Relaxed structures: Au8Sb

Films of Au8Sb were cut with (100) or (110) faces. Each has the bulk's composition, and bare surfaces. The in-plane lattice was held at the bulk's, and all atoms relaxed.

Au8Sb (I4/mmm), relaxed in PBEsol:
{"group": "I4/mmm", "cell": {"a": 8.856, "c": 4.086}, "sites": [["Au", "8h", 0.1701, 0.1701, 0.5], ["Au", "8i", 0, 0.3366, 0], ["Sb", "2a", 0, 0, 0]]}

The (100) surface of Au8Sb (I4/mmm), 8.9 Å film, relaxed in r2SCAN:
18
Lattice="4.1189 0 0 0 8.956 0 0 0 20.4765" pbc="T T F"
Au 0 2.747 6.665
Au 0 6.209 6.665
Au 0 0 6.759
Sb 2.059 4.478 7.185
Au 2.059 1.443 8.068
Au 2.059 7.513 8.068
Au 0 2.989 9.551
Au 0 5.967 9.551
Au 0 0 9.704
Au 2.059 4.478 10.772
Au 2.059 1.489 10.926
Au 2.059 7.467 10.926
Au 0 3.035 12.408
Au 0 5.921 12.408
Sb 0 0 13.292
Au 2.059 4.478 13.717
Au 2.059 1.731 13.812
Au 2.059 7.225 13.812

The (100) surface of Au8Sb (I4/mmm), 8.9 Å film, relaxed in PBEsol:
18
Lattice="4.0864 0 0 0 8.8556 0 0 0 20.4765" pbc="T T F"
Au 0 2.753 6.69
Au 0 6.103 6.69
Au 0 0 6.809
Sb 2.043 4.428 7.451
Au 2.043 1.427 8.076
Au 2.043 7.429 8.076
Au 0 2.94 9.55
Au 0 5.916 9.55
Au 0 0 9.725
Au 2.043 4.428 10.752
Au 2.043 1.488 10.927
Au 2.043 7.368 10.927
Au 0 3.001 12.401
Au 0 5.854 12.401
Sb 0 0 13.026
Au 2.043 4.428 13.668
Au 2.043 1.675 13.787
Au 2.043 7.181 13.787

The (110) surface of Au8Sb (I4/mmm), 12.6 Å film, relaxed in r2SCAN:
18
Lattice="4.1189 0 0 -2.0594 6.3328 0 0 0 23.5734" pbc="T T F"
Au 0 0 6.467
Au 2.059 2.184 6.587
Au 0 4.149 6.587
Sb 2.059 0 8.406
Au 0 2.157 8.753
Au 2.059 4.176 8.753
Au 0 0 10.739
Au 2.059 2.087 10.787
Au 0 4.246 10.787
Au 2.059 0 12.834
Au 0 2.087 12.786
Au 2.059 4.246 12.786
Au 2.059 2.157 14.821
Au 0 4.176 14.821
Sb 0 0 15.167
Au 0 2.184 16.986
Au 2.059 4.149 16.986
Au 2.059 0 17.107

The (110) surface of Au8Sb (I4/mmm), 12.6 Å film, relaxed in PBEsol:
18
Lattice="4.0864 0 0 -2.0432 6.2619 0 0 0 23.5734" pbc="T T F"
Au 0 0 6.549
Au 2.043 2.136 6.651
Au 0 4.126 6.651
Sb 2.043 0 8.537
Au 0 2.13 8.75
Au 2.043 4.132 8.75
Au 0 0 10.756
Au 2.043 2.076 10.786
Au 0 4.186 10.786
Au 2.043 0 12.818
Au 0 2.076 12.787
Au 2.043 4.186 12.787
Au 2.043 2.13 14.824
Au 0 4.132 14.824
Sb 0 0 15.037
Au 0 2.136 16.923
Au 2.043 4.126 16.923
Au 2.043 0 17.025
